Relaxed structures: TiSbTe

One point defect at a time was put into TiSbTe: Sb-on-Ti antisite; Sb vacancy; Ti-on-Te antisite. The perfect cell has 30 atoms. Its lattice was held, and the atoms relaxed.

TiSbTe (C2/m), relaxed in r2SCAN:
{"group": "C2/m", "cell": {"a": 6.823, "b": 13.061, "c": 3.767, "beta": 123.51}, "sites": [["Sb", "4i", 0.2471, 0, 0.2473], ["Te", "4h", 0, 0.2116, 0.5], ["Ti", "4g", 0, 0.3733, 0]]}

TiSbTe (C2/m), relaxed in PBEsol:
{"group": "C2/m", "cell": {"a": 6.737, "b": 12.882, "c": 3.703, "beta": 123.34}, "sites": [["Sb", "4i", 0.2462, 0, 0.2464], ["Te", "4h", 0, 0.2098, 0.5], ["Ti", "4g", 0, 0.3733, 0]]}

A neutral Sb-on-Ti antisite in TiSbTe (C2/m), 30-atom cell, relaxed in r2SCAN:
30
Lattice="5.6507 2.8441 -6.5307 5.6507 2.8441 6.5307 7.5342 -5.6883 0" pbc="T T T"
Ti 11.301 0 -4.902
Ti 7.48 -0.004 -4.828
Te 11.33 -2.819 -3.777
Te 7.534 2.844 -3.746
Te 9.428 -0.001 -2.757
Te 13.175 0.001 -2.757
Te 5.618 0.138 -2.788
Ti 9.48 -2.839 -1.658
Ti 13.181 -2.814 -1.656
Ti 9.422 2.814 -1.656
Sb 11.319 -1.406 0.02
Sb 15.083 -1.414 -0.012
Sb 3.769 1.41 0.017
Sb 7.52 1.414 -0.012
Sb 11.283 1.406 0.02
Sb 11.299 4.278 0.017
Sb 7.653 -4.302 0.101
Sb 3.648 -1.386 0.101
Sb 7.618 -1.385 0.061
Sb 14.984 1.385 0.061
Ti 5.673 2.826 1.648
Ti 9.395 2.862 1.648
Ti 9.472 -2.841 1.702
Te 9.25 -0.012 2.631
Te 13.352 0.012 2.631
Te 5.622 -0.025 2.753
Te 11.334 -2.982 3.742
Te 7.534 2.844 3.772
Sb 11.301 0 4.751
Ti 7.472 -0.006 4.873

A neutral Sb-on-Ti antisite in TiSbTe (C2/m), 30-atom cell, relaxed in PBEsol:
30
Lattice="5.5545 2.8138 -6.4408 5.5545 2.8138 6.4408 7.406 -5.6277 0" pbc="T T T"
Ti 7.352 -0.009 -4.762
Ti 11.109 0 -4.839
Te 11.134 -2.791 -3.751
Te 7.406 2.814 -3.724
Te 9.268 -0.003 -2.698
Te 12.95 0.003 -2.698
Te 5.524 0.148 -2.72
Ti 9.316 -2.809 -1.631
Ti 12.954 -2.775 -1.631
Ti 9.264 2.775 -1.631
Sb 11.126 -1.384 0.022
Sb 14.831 -1.396 -0.017
Sb 3.708 1.393 0.019
Sb 7.387 1.396 -0.017
Sb 11.092 1.384 0.022
Sb 11.104 4.235 0.019
Sb 7.519 -4.264 0.1
Sb 3.59 -1.364 0.1
Sb 7.484 -1.365 0.055
Sb 14.734 1.365 0.055
Ti 5.575 2.798 1.629
Ti 9.237 2.829 1.629
Ti 9.312 -2.805 1.678
Te 9.088 -0.007 2.566
Te 13.13 0.007 2.566
Te 5.53 -0.023 2.69
Te 11.14 -2.962 3.72
Te 7.406 2.814 3.748
Sb 11.109 0 4.694
Ti 7.347 -0.004 4.81

A neutral Sb vacancy in TiSbTe (C2/m), 30-atom cell, relaxed in r2SCAN:
29
Lattice="5.6507 2.8441 -6.5307 5.6507 2.8441 6.5307 7.5342 -5.6883 0" pbc="T T T"
Ti 7.522 0.008 -4.868
Ti 11.168 0.046 -4.778
Te 11.391 -2.785 -3.85
Te 7.519 2.882 -3.782
Te 5.644 -0.003 -2.756
Te 9.357 0.004 -2.701
Te 13.189 0.016 -2.738
Ti 9.564 -2.8 -1.77
Ti 5.659 2.837 -1.651
Ti 9.405 2.841 -1.651
Sb 7.544 -2.043 0
Sb 15.078 -1.492 0
Sb 3.736 -1.395 0
Sb 11.324 -1.354 0
Sb 7.507 1.268 0
Sb 15.139 1.411 0
Sb 3.689 1.455 0
Sb 11.308 1.559 0
Sb 11.304 4.473 0
Ti 5.659 2.837 1.651
Ti 9.405 2.841 1.651
Ti 9.564 -2.8 1.77
Te 9.357 0.004 2.701
Te 13.189 0.016 2.738
Te 5.644 -0.003 2.756
Te 7.519 2.882 3.782
Te 11.391 -2.785 3.85
Ti 11.168 0.046 4.778
Ti 7.522 0.008 4.868

A neutral Sb vacancy in TiSbTe (C2/m), 30-atom cell, relaxed in PBEsol:
29
Lattice="5.5545 2.8138 -6.4408 5.5545 2.8138 6.4408 7.406 -5.6277 0" pbc="T T T"
Ti 7.405 0.011 -4.8
Ti 10.992 0.031 -4.733
Te 11.186 -2.774 -3.811
Te 7.39 2.838 -3.75
Te 5.549 -0.008 -2.696
Te 12.962 0.007 -2.693
Te 9.212 0.004 -2.647
Ti 9.385 -2.773 -1.725
Ti 5.555 2.794 -1.627
Ti 9.244 2.81 -1.625
Sb 7.412 -1.894 0
Sb 14.815 -1.464 0
Sb 3.671 -1.373 0
Sb 11.138 -1.325 0
Sb 7.383 1.226 0
Sb 3.627 1.425 0
Sb 14.87 1.376 0
Sb 11.121 1.54 0
Sb 11.112 4.48 0
Ti 5.555 2.794 1.627
Ti 9.244 2.81 1.625
Ti 9.385 -2.773 1.725
Te 9.212 0.004 2.647
Te 5.549 -0.008 2.696
Te 12.962 0.007 2.693
Te 11.186 -2.774 3.811
Te 7.39 2.838 3.75
Ti 10.992 0.031 4.733
Ti 7.405 0.011 4.8

A neutral Ti-on-Te antisite in TiSbTe (C2/m), 30-atom cell, relaxed in r2SCAN:
30
Lattice="5.6507 2.8441 -6.5307 5.6507 2.8441 6.5307 7.5342 -5.6883 0" pbc="T T T"
Ti 11.309 0.015 -4.858
Ti 7.536 0.125 -4.881
Te 11.231 -2.854 -3.761
Te 7.537 2.887 -3.726
Te 5.705 -0.118 -2.804
Te 9.364 -0.132 -2.793
Te 13.185 0 -2.753
Ti 9.388 -2.846 -1.616
Ti 5.65 2.814 -1.641
Ti 9.418 2.844 -1.61
Sb 7.514 -4.277 0.02
Sb 3.787 -1.399 -0.027
Sb 7.555 -1.411 0.02
Sb 3.747 1.399 -0.027
Sb 7.564 1.396 -0.021
Sb 11.272 4.293 -0.021
Sb 11.381 -1.404 0.096
Sb 14.971 -1.394 0.095
Sb 11.399 1.394 0.095
Sb 14.989 1.404 0.096
Ti 5.648 2.72 1.65
Ti 9.41 -2.859 1.672
Ti 9.418 2.844 1.657
Ti 13.185 0 2.297
Te 5.648 -0.043 2.804
Te 9.489 0.009 2.769
Te 11.355 -2.712 3.738
Te 7.48 2.962 3.727
Ti 7.535 0.031 4.889
Ti 11.332 0.002 4.915

A neutral Ti-on-Te antisite in TiSbTe (C2/m), 30-atom cell, relaxed in PBEsol:
30
Lattice="5.5545 2.8138 -6.4408 5.5545 2.8138 6.4408 7.406 -5.6277 0" pbc="T T T"
Ti 11.115 0.018 -4.792
Ti 7.41 0.13 -4.821
Te 11.034 -2.818 -3.737
Te 7.408 2.857 -3.706
Te 5.603 -0.106 -2.742
Te 9.206 -0.116 -2.729
Te 12.961 0 -2.686
Ti 9.228 -2.81 -1.591
Ti 5.551 2.78 -1.627
Ti 9.258 2.814 -1.592
Sb 7.39 -4.237 0.026
Sb 3.725 -1.378 -0.032
Sb 7.422 -1.391 0.026
Sb 3.681 1.378 -0.032
Sb 7.433 1.373 -0.023
Sb 11.082 4.255 -0.023
Sb 11.179 -1.389 0.088
Sb 14.718 -1.378 0.09
Sb 11.203 1.378 0.09
Sb 14.742 1.389 0.088
Ti 9.252 -2.832 1.649
Ti 5.551 2.684 1.62
Ti 9.258 2.814 1.63
Ti 12.961 0 2.311
Te 5.552 -0.043 2.735
Te 9.332 0.004 2.704
Te 11.16 -2.698 3.712
Te 7.357 2.919 3.699
Ti 7.41 0.034 4.814
Ti 11.139 -0.004 4.85
